Crystal record: Co2NiP2O8 (P21/c)

The starting structure is that of Fe2NiP2O8 (P21/c), with Fe replaced by Co.

VASP relaxed the atoms and the lattice in PBE+U, with PBE PAW potentials (O, P, Co, Ni_pv), a 520 eV cutoff, Gaussian smearing of 0.05 eV, U = 3.32 eV on Co d, U = 6.2 eV on Ni d and 4×5×2 k-points along the computed cell's own vectors. r2SCAN was run once at that geometry, with no U, from the same starting spins. The spins are collinear and spin–orbit coupling is left out, so no moment has an orbital part. An atom's moment is the part within a sphere round it, so the atoms' moments needn't add up to the cell's. In a test, such moments on V to Ni lay typically 0.2 to 0.4 μB from measured ordered moments. In a test, a search of spin orders like the one below ended with antiparallel spins for three in four known antiferromagnets, and with parallel ones for seven in eight ferromagnets.

Computing times, on virtual CPUs of a shared Intel Xeon server
Method | k-points | Work | Runs | Total CPU time
PBE+U (VASP) | 4×5×2 | 1 cell of 26 atoms, relaxed | 7 | 10 h
r2SCAN (VASP) | 4×5×2 | 1 cell of 26 atoms, fixed geometry | 1 | 2.9 h
A total includes any relaxation, mostly from another method's geometry, and further runs for band edges, spin states, other properties or references, whose cells and meshes can differ.

The PBE+U formation energy is against the pure elements, each relaxed by the same method but with no U on Co or Ni. It includes the fitted corrections of Wang et al. (2021) that the Materials Project uses: −0.687 eV for each O, −1.638 eV for each Co and −2.541 eV for each Ni. In a test on known compounds, such values lay typically 0.05 eV per atom from measured enthalpies, and over 0.18 in one case of ten. It doesn't show whether the crystal is stable against other compounds.

The crystal is monoclinic (P21/c). Its 26-atom cell in fractional coordinates:
a, b, c = 5.993, 4.771, 10.325 Å; α, β, γ = 90°, 90.67°, 90°
O 0.4705 0.7309 0.1583
O 0.5295 0.2309 0.3417
O 0.5295 0.2691 0.8417
O 0.4705 0.7691 0.6583
O 0.0646 0.6865 0.1801
O 0.9354 0.1865 0.3199
O 0.9354 0.3135 0.8199
O 0.0646 0.8135 0.6801
O 0.2529 0.8095 0.4556
O 0.7471 0.3095 0.0444
O 0.2761 0.2471 0.6024
O 0.7239 0.7471 0.8976
O 0.7239 0.7529 0.3976
O 0.2761 0.2529 0.1024
O 0.2529 0.6905 0.9556
O 0.7471 0.1905 0.5444
P 0.2583 0.5749 0.0961
P 0.7417 0.0749 0.4039
P 0.7417 0.4251 0.9039
P 0.2583 0.9251 0.5961
Co 0.2367 0.0183 0.2754
Co 0.7633 0.5183 0.2246
Co 0.7633 0.9817 0.7246
Co 0.2367 0.4817 0.7754
Ni 0.5 0 0
Ni 0.5 0.5 0.5

Spin moments in μB, in the same order of atoms:
PBE+U: 0.03 −0.03 0.03 −0.03 0.00 0.00 0.00 0.00 −0.01 0.01 −0.05 0.05 −0.05 0.05 0.01 −0.01 0.00 0.00 0.00 0.00 2.75 −2.75 2.75 −2.75 1.79 −1.79
r2SCAN: 0.04 −0.04 0.04 −0.04 0.00 0.00 0.00 0.00 −0.02 0.02 −0.07 0.07 −0.07 0.07 0.02 −0.02 0.00 0.00 0.00 0.00 2.72 −2.72 2.72 −2.72 1.68 −1.68

Property | Method and value
Net spin moment of the 26-atom cell | PBE+U gives 0.00 μB, r2SCAN gives 0.00 μB
Formation energy | PBE+U gives −2.149 eV/atom
Volume | PBE+U gives 11.35 Å³ per atom

In PBE+U the state given has antiparallel spins that cancel, and a gap at the computed k-points. Its spins started with sizes of 4 μB on Co and 3 μB on Ni. The crystal was first relaxed from a start with parallel spins, and two other patterns of signs were then tried at that geometry. The lower lay 9 meV per atom of Co or Ni below the first state, so it was relaxed in its turn and is the one given. The first had parallel spins, with a net moment of 16.00 μB for this cell. So small a difference leaves the true order open. The relaxation kept the symmetry of the atoms and their starting spins. Any distortions of under 0.02 Å were then averaged out.